Relaxed structures: Na2MgH4S2O8

In Na2MgH4S2O8, one O atom in 16 (site 4 of 4) was replaced by P, As or Se. All runs used one cell of 34 atoms, in which the atoms and the lattice relaxed.

Na2MgH4S2O8 (P-1), relaxed in r2SCAN+D3(BJ) (VASP) (doubtful: two programs disagree under rev-vdW-DF2):
{"group": "P-1", "cell": {"a": 5.147, "b": 5.758, "c": 7.231, "alpha": 110.6, "beta": 98.73, "gamma": 106.3}, "sites": [["H", "2i", 0.0548, 0.1626, 0.6978], ["H", "2i", 0.1679, 0.1329, 0.398], ["Mg", "1a", 0, 0, 0], ["Na", "2i", 0.335, 0.6693, 0.1777], ["O", "2i", 0.0916, 0.6595, 0.8575], ["O", "2i", 0.0944, 0.9624, 0.2737], ["O", "2i", 0.2799, 0.3668, 0.6351], ["O", "2i", 0.4083, 0.2483, 0.0655], ["S", "2i", 0.3311, 0.6624, 0.7541]]}

Na2MgH4S2O8 (P-1), relaxed in rev-vdW-DF2 (VASP) (doubtful: two programs disagree under rev-vdW-DF2):
{"group": "P-1", "cell": {"a": 5.189, "b": 5.884, "c": 7.445, "alpha": 112.43, "beta": 97.54, "gamma": 106.35}, "sites": [["H", "2i", 0.0609, 0.156, 0.7035], ["H", "2i", 0.1682, 0.1366, 0.3988], ["Mg", "1a", 0, 0, 0], ["Na", "2i", 0.3302, 0.671, 0.175], ["O", "2i", 0.09, 0.9687, 0.2701], ["O", "2i", 0.0935, 0.6575, 0.8588], ["O", "2i", 0.2845, 0.357, 0.6402], ["O", "2i", 0.4072, 0.2499, 0.0639], ["S", "2i", 0.3351, 0.6549, 0.7568]]}

P substituting for O (site 4 of 4) in Na2MgH4S2O8 (P-1), 1 in 16, spin-polarized, relaxed in r2SCAN+D3(BJ) (VASP):
34
Lattice="-3.5045 -5.6275 0.1597 2.2999 -2.0597 6.7987 -4.5127 3.4778 7.196" pbc="T T T"
O -3.519 -4.492 1.734
H -2.959 -3.709 1.989
H -3.58 -5.061 2.561
O -2.194 -2.402 2.564
P -0.99 0.185 4.092
H -2.574 -2.628 4.37
H -3.487 -3.671 5.083
O -2.734 -3.051 5.248
S -0.367 -1.195 5.534
S -5.404 -0.973 5.597
Na -0.846 -4.505 5.742
O -2.481 -6.284 6.104
Na -2.569 1.066 6.128
O -4.097 -0.641 6.338
O -6.439 -0.938 6.729
O -1.265 -0.915 6.784
Mg -2.883 -2.104 7.196
O 0.741 -3.299 7.339
O -4.448 -3.333 7.68
O -1.601 -3.587 7.882
O -3.277 2.035 8.086
Na -3.216 -5.3 8.306
Na -4.891 0.287 8.419
S -0.246 -3.224 8.522
S -5.421 -3.273 8.887
O -3.044 -1.077 9.024
H -2.426 -0.313 9.176
O -5.064 -4.532 9.682
H -3.176 -1.5 9.91
H -1.842 0.797 11.257
O -3.438 -1.763 11.594
H -2.607 -0.416 11.944
O -2.025 0.375 12.129
Mg -5.683 -4.223 14.074

P substituting for O (site 4 of 4) in Na2MgH4S2O8 (P-1), 1 in 16, spin-polarized, relaxed in rev-vdW-DF2 (VASP):
34
Lattice="-3.5273 -5.7304 0.1502 2.2821 -2.0648 6.8242 -4.5941 3.5887 7.2933" pbc="T T T"
O -3.527 -4.58 1.747
H -2.963 -3.783 2.002
H -3.607 -5.142 2.592
O -2.202 -2.454 2.581
P -1.053 0.232 4.128
H -2.619 -2.655 4.383
H -3.558 -3.698 5.108
O -2.797 -3.069 5.277
S -0.418 -1.184 5.568
S -5.495 -0.931 5.659
Na -0.915 -4.568 5.765
O -2.537 -6.373 6.128
Na -2.624 1.12 6.193
O -4.168 -0.616 6.403
O -6.533 -0.896 6.809
O -1.313 -0.901 6.841
Mg -2.945 -2.101 7.257
O 0.71 -3.318 7.374
O -4.514 -3.358 7.744
O -1.651 -3.609 7.937
O -3.343 2.124 8.167
Na -3.273 -5.364 8.354
Na -4.975 0.348 8.503
S -0.277 -3.254 8.576
S -5.492 -3.301 8.967
O -3.112 -1.054 9.099
H -2.487 -0.278 9.247
O -5.141 -4.589 9.752
H -3.252 -1.466 10.003
H -1.93 0.879 11.347
O -3.543 -1.696 11.694
H -2.712 -0.334 12.056
O -2.121 0.467 12.237
Mg -5.798 -4.215 14.186

As substituting for O (site 4 of 4) in Na2MgH4S2O8 (P-1), 1 in 16, spin-polarized, relaxed in r2SCAN+D3(BJ) (VASP):
34
Lattice="-3.4862 -5.6489 0.1598 2.0103 -1.9044 6.6236 -4.7937 3.6712 7.4534" pbc="T T T"
O -3.401 -4.569 1.801
H -2.842 -3.78 2.023
O -2.061 -2.431 2.553
H -3.736 -4.908 2.68
As -1.709 0.544 4.06
H -2.752 -2.433 4.405
H -3.746 -3.497 4.95
O -3.033 -2.871 5.238
S -0.732 -0.938 5.454
Na -1.174 -4.36 5.587
S -5.739 -0.785 5.822
O -2.802 -6.096 5.993
Na -2.926 1.203 6.381
O -4.414 -0.495 6.544
O -1.551 -0.747 6.781
O -6.754 -0.723 6.976
O 0.472 -3.173 7.116
Mg -3.156 -1.97 7.227
O -1.839 -3.463 7.796
O -4.711 -3.213 7.752
Na -3.441 -5.164 8.24
S -0.449 -3.116 8.348
O -3.538 2.219 8.291
Na -5.116 0.429 8.634
S -5.621 -3.141 9.012
O -3.226 -0.975 9.097
H -2.594 -0.228 9.264
O -5.251 -4.412 9.777
H -3.467 -1.327 9.989
H -2.294 1.069 11.331
O -4.033 -1.412 11.65
H -3.211 -0.04 12.008
O -2.627 0.746 12.201
Mg -6.243 -3.882 14.163

As substituting for O (site 4 of 4) in Na2MgH4S2O8 (P-1), 1 in 16, spin-polarized, relaxed in rev-vdW-DF2 (VASP):
34
Lattice="-3.5112 -5.7475 0.1606 2.0391 -1.9455 6.6912 -4.8368 3.7413 7.519" pbc="T T T"
O -3.421 -4.641 1.818
H -2.863 -3.836 2.043
O -2.085 -2.471 2.572
H -3.742 -4.999 2.707
As -1.706 0.534 4.098
H -2.765 -2.49 4.437
H -3.756 -3.575 4.996
O -3.039 -2.934 5.284
S -0.723 -0.975 5.515
Na -1.164 -4.449 5.651
S -5.782 -0.795 5.864
O -2.805 -6.223 6.059
Na -2.953 1.22 6.431
O -4.442 -0.515 6.596
O -1.554 -0.767 6.854
O -6.805 -0.73 7.031
O 0.484 -3.225 7.194
Mg -3.176 -2.001 7.301
O -4.742 -3.268 7.829
O -1.85 -3.51 7.882
Na -3.456 -5.242 8.306
S -0.443 -3.171 8.441
O -3.57 2.269 8.357
Na -5.166 0.446 8.699
S -5.666 -3.199 9.099
O -3.266 -0.978 9.182
H -2.63 -0.217 9.345
O -5.306 -4.494 9.862
H -3.494 -1.339 10.089
H -2.326 1.09 11.434
O -4.043 -1.437 11.763
H -3.231 -0.043 12.13
O -2.643 0.756 12.321
Mg -6.277 -3.947 14.298

Se substituting for O (site 4 of 4) in Na2MgH4S2O8 (P-1), 1 in 16, relaxed in r2SCAN+D3(BJ) (VASP):
34
Lattice="-3.4961 -5.6009 0.083 2.3454 -1.9905 6.9294 -4.4751 3.532 7.3587" pbc="T T T"
O -3.514 -4.497 1.686
H -2.965 -3.694 1.929
H -3.595 -5.009 2.528
O -2.207 -2.397 2.474
Se -1.103 0.351 4.232
H -2.513 -2.448 4.472
H -3.333 -3.624 5.073
O -2.652 -2.934 5.313
S -0.302 -1.088 5.693
S -5.347 -0.908 5.707
Na -0.795 -4.424 5.795
O -2.424 -6.165 6.175
Na -2.531 1.163 6.352
O -4.056 -0.566 6.476
O -6.403 -0.875 6.822
O -1.207 -0.83 6.918
Mg -2.848 -2.049 7.285
O 0.781 -3.248 7.37
O -4.416 -3.257 7.81
O -1.566 -3.537 7.907
O -3.25 2.085 8.304
Na -3.157 -5.211 8.427
S -0.215 -3.161 8.558
Na -4.872 0.319 8.554
S -5.379 -3.198 9.023
O -2.984 -1.038 9.16
H -2.377 -0.268 9.329
O -5.018 -4.455 9.816
H -3.107 -1.457 10.045
H -1.737 0.906 11.532
O -3.326 -1.642 11.815
H -2.508 -0.295 12.207
O -1.937 0.502 12.407
Mg -2.094 1.512 14.216

Se substituting for O (site 4 of 4) in Na2MgH4S2O8 (P-1), 1 in 16, relaxed in rev-vdW-DF2 (VASP):
34
Lattice="-3.5207 -5.7033 0.0845 2.3667 -2.031 6.984 -4.5243 3.6066 7.4203" pbc="T T T"
O -3.536 -4.571 1.705
H -2.987 -3.751 1.944
O -2.23 -2.439 2.49
H -3.606 -5.087 2.56
Se -1.11 0.351 4.267
H -2.537 -2.509 4.492
H -3.355 -3.7 5.113
O -2.67 -2.994 5.349
S -0.303 -1.119 5.742
Na -0.795 -4.509 5.842
S -5.398 -0.912 5.751
O -2.436 -6.294 6.23
Na -2.562 1.169 6.394
O -4.09 -0.587 6.533
O -6.463 -0.875 6.878
O -1.216 -0.855 6.979
Mg -2.876 -2.085 7.349
O 0.785 -3.298 7.431
O -4.454 -3.317 7.873
O -1.585 -3.591 7.975
O -3.289 2.139 8.36
Na -3.189 -5.3 8.485
S -0.218 -3.217 8.635
Na -4.925 0.348 8.622
S -5.429 -3.257 9.097
O -3.025 -1.046 9.24
H -2.415 -0.262 9.403
O -5.077 -4.54 9.886
H -3.137 -1.469 10.139
H -1.771 0.929 11.622
O -3.345 -1.658 11.921
H -2.533 -0.293 12.315
O -1.958 0.518 12.511
Mg -5.637 -4.153 14.42
